Relaxed structures: Hf5TiN5

One point defect at a time was put into Hf5TiN5: N vacancy (site 1 of 3); N vacancy (site 2 of 3); N vacancy (site 3 of 3). The perfect cell has 33 atoms. Its lattice was held, and the atoms relaxed.

Hf5TiN5 (C2/m), relaxed in PBEsol:
{"group": "C2/m", "cell": {"a": 9.924, "b": 4.488, "c": 6.282, "beta": 108.77}, "sites": [["Hf", "2a", 0, 0, 0], ["Hf", "4i", 0.1688, 0.5, 0.338], ["Hf", "4i", 0.1697, 0.5, 0.8294], ["N", "2d", 0, 0.5, 0.5], ["N", "4i", 0.164, 0, 0.8282], ["N", "4i", 0.1666, 0, 0.3384], ["Ti", "2c", 0, 0, 0.5]]}

A neutral N vacancy (site 1 of 3) in Hf5TiN5 (C2/m), 33-atom cell, relaxed in r2SCAN:
{"group": "P-1", "cell": {"a": 7.037, "b": 7.763, "c": 8.422, "alpha": 108.33, "beta": 90.58, "gamma": 110.83}, "sites": [["Hf", "1e", 0.5, 0.5, 0], ["Hf", "2i", 0.0497, 0.3884, 0.1101], ["Hf", "2i", 0.1142, 0.283, 0.727], ["Hf", "2i", 0.1686, 0.1668, 0.3307], ["Hf", "2i", 0.2166, 0.0536, 0.9404], ["Hf", "2i", 0.2819, 0.9441, 0.5583], ["Hf", "2i", 0.3861, 0.7199, 0.7757], ["Hf", "2i", 0.4462, 0.618, 0.3933], ["N", "2i", 0.0591, 0.8871, 0.1116], ["N", "2i", 0.1131, 0.7733, 0.7199], ["N", "2i", 0.1649, 0.6659, 0.3351], ["N", "2i", 0.2197, 0.5577, 0.9459], ["N", "2i", 0.2731, 0.4475, 0.5558], ["N", "2i", 0.3944, 0.221, 0.7779], ["N", "2i", 0.4464, 0.1083, 0.3885], ["Ti", "1g", 0, 0.5, 0.5], ["Ti", "2i", 0.3271, 0.8286, 0.1716]]}

A neutral N vacancy (site 1 of 3) in Hf5TiN5 (C2/m), 33-atom cell, relaxed in PBEsol:
{"group": "P-1", "cell": {"a": 7.004, "b": 7.721, "c": 8.363, "alpha": 108.21, "beta": 90.5, "gamma": 110.99}, "sites": [["Hf", "1e", 0.5, 0.5, 0], ["Hf", "2i", 0.0489, 0.3888, 0.11], ["Hf", "2i", 0.1152, 0.2844, 0.7282], ["Hf", "2i", 0.1684, 0.1674, 0.3315], ["Hf", "2i", 0.2149, 0.0524, 0.9388], ["Hf", "2i", 0.283, 0.944, 0.5584], ["Hf", "2i", 0.3849, 0.7198, 0.7751], ["Hf", "2i", 0.4471, 0.6195, 0.3943], ["N", "2i", 0.0604, 0.8883, 0.1118], ["N", "2i", 0.1122, 0.7731, 0.7196], ["N", "2i", 0.1645, 0.6657, 0.3353], ["N", "2i", 0.2218, 0.5597, 0.9471], ["N", "2i", 0.2733, 0.4476, 0.5558], ["N", "2i", 0.3952, 0.221, 0.7791], ["N", "2i", 0.4448, 0.1073, 0.3865], ["Ti", "1g", 0, 0.5, 0.5], ["Ti", "2i", 0.3249, 0.8267, 0.1737]]}

A neutral N vacancy (site 2 of 3) in Hf5TiN5 (C2/m), 33-atom cell, relaxed in r2SCAN:
32
Lattice="2.9546 -2.2621 5.9732 -2.0338 4.5241 5.972 -4.9885 -6.7862 -0.0012" pbc="T T T"
Hf -2.017 -2.254 1.016
N -4.003 -6.788 2.022
Hf -3.991 -4.535 2.023
Ti -1.064 -0.012 2.874
Ti -1.028 -4.477 2.975
N -1.014 -2.25 2.999
N -1.019 2.249 3.009
Hf -2.983 -6.785 3.939
N -2.999 -4.519 3.947
Hf -3.019 -2.262 3.965
N -3 0.001 3.953
N -0.05 -4.521 4.947
N -5.04 -2.265 4.925
Hf -4.982 -4.514 4.968
Hf 0.008 -2.272 4.964
Hf -2.039 -9.029 5.972
Hf -2.043 -4.542 5.971
Hf -2.058 0 6.002
N -4.012 -4.513 7.021
Hf -4.069 -2.278 6.983
N 0.955 -2.266 6.991
N -4.033 -0.003 7.008
Hf 0.936 0.009 7.022
N -1.049 -4.526 7.998
Hf -1.045 -2.256 7.99
N -1.066 -0.001 8.018
Hf -1.045 2.263 7.97
Ti -3.066 -4.558 8.945
N -3.052 -2.262 8.963
Hf -0.077 0 9.934
N -0.053 2.259 9.907
Hf -2.018 -2.263 10.936

A neutral N vacancy (site 2 of 3) in Hf5TiN5 (C2/m), 33-atom cell, relaxed in PBEsol:
32
Lattice="2.9389 -2.2438 5.9488 -2.0231 4.4876 5.9477 -4.962 -6.7314 -0.0011" pbc="T T T"
Hf -2.02 -2.234 1.016
N -3.994 -6.733 2.013
Hf -3.962 -4.501 2.023
Ti -1.064 -0.011 2.854
Ti -1.02 -4.444 2.968
N -1.007 -2.227 2.986
N -1.012 2.226 2.996
Hf -2.963 -6.729 3.913
N -2.979 -4.487 3.938
Hf -3.006 -2.246 3.941
N -2.97 0.001 3.942
Hf -4.951 -4.47 4.943
N -0.053 -4.484 4.927
Hf 0.011 -2.262 4.942
N -5.016 -2.248 4.907
Hf -2.028 -8.953 5.945
Hf -2.033 -4.509 5.949
Hf -2.051 0.001 5.978
N -3.992 -4.484 6.985
Hf -4.054 -2.261 6.957
N 0.951 -2.241 6.957
N -4.001 -0.002 6.977
Hf 0.925 0.009 7.007
Hf -1.036 2.249 7.95
N -1.053 -4.493 7.963
Hf -1.039 -2.24 7.965
N -1.068 0.002 7.976
Ti -3.047 -4.519 8.91
N -3.035 -2.245 8.925
Hf -0.08 0.002 9.887
N -0.049 2.245 9.875
Hf -1.997 -2.245 10.887

A neutral N vacancy (site 3 of 3) in Hf5TiN5 (C2/m), 33-atom cell, relaxed in r2SCAN:
32
Lattice="2.9546 -2.2621 5.9732 -2.0338 4.5241 5.972 -4.9885 -6.7862 -0.0012" pbc="T T T"
Hf -2.022 -2.248 1.015
Hf -3.998 -4.509 2.016
Ti -1.042 -4.525 2.974
N -1.016 -2.269 2.975
Ti -1.079 0.003 3.022
Hf -3.006 -6.78 3.981
N -3.022 -4.505 3.96
Hf -3.016 -2.26 3.957
N -3.033 0.002 3.951
N -0.04 -4.519 4.939
N -5.026 -2.271 4.923
Hf 0.023 -2.242 4.935
N -0.047 0.006 4.936
Hf -4.986 -4.531 4.964
Hf -2.031 -4.514 5.967
Hf -2.031 -0.011 5.973
N -4.009 -4.541 7.002
Hf -4.076 -2.264 6.989
N 0.979 -2.266 7.005
N -4.01 0.024 6.999
Hf 0.944 -0.013 6.977
N -1.043 -4.525 8
Hf -1.041 -2.263 7.981
N -1.04 -0.002 7.996
Hf -1.044 2.24 7.977
N -3.052 -6.779 8.956
Ti -3.085 -4.524 8.972
N -3.031 -2.263 8.964
Hf -0.069 -0.004 9.921
N -0.058 2.244 9.918
Hf -2.053 -2.279 10.963
Hf 0.914 2.264 11.924

A neutral N vacancy (site 3 of 3) in Hf5TiN5 (C2/m), 33-atom cell, relaxed in PBEsol:
32
Lattice="2.9389 -2.2438 5.9488 -2.0231 4.4876 5.9477 -4.962 -6.7314 -0.0011" pbc="T T T"
Hf -2.021 -2.231 1.013
Hf -3.976 -4.472 2.01
Ti -1.034 -4.48 2.962
N -1.009 -2.239 2.963
Ti -1.096 0.001 3.023
N -1.01 2.239 2.969
N -2.997 -4.476 3.938
Hf -3.006 -2.246 3.933
N -3.007 0.002 3.939
Hf -2.986 -6.725 3.968
Hf -4.95 -4.495 4.938
N -0.045 -4.482 4.92
N -5.005 -2.252 4.911
Hf 0.027 -2.226 4.914
N -0.048 0.004 4.913
Hf -2.023 -4.479 5.941
Hf -2.023 -0.007 5.951
N -3.991 -4.497 6.975
Hf -4.044 -2.246 6.957
N 0.983 -2.247 6.975
N -3.991 0.016 6.972
Hf 0.924 -0.01 6.954
N -1.049 -4.494 7.962
Hf -1.033 -2.245 7.954
N -1.045 0.003 7.961
Hf -1.036 2.222 7.952
Ti -3.063 -4.494 8.932
N -3.02 -2.244 8.927
Hf -0.071 -0.001 9.877
N -0.048 2.234 9.883
Hf -2.023 -2.258 10.907
Hf 0.909 2.245 11.872
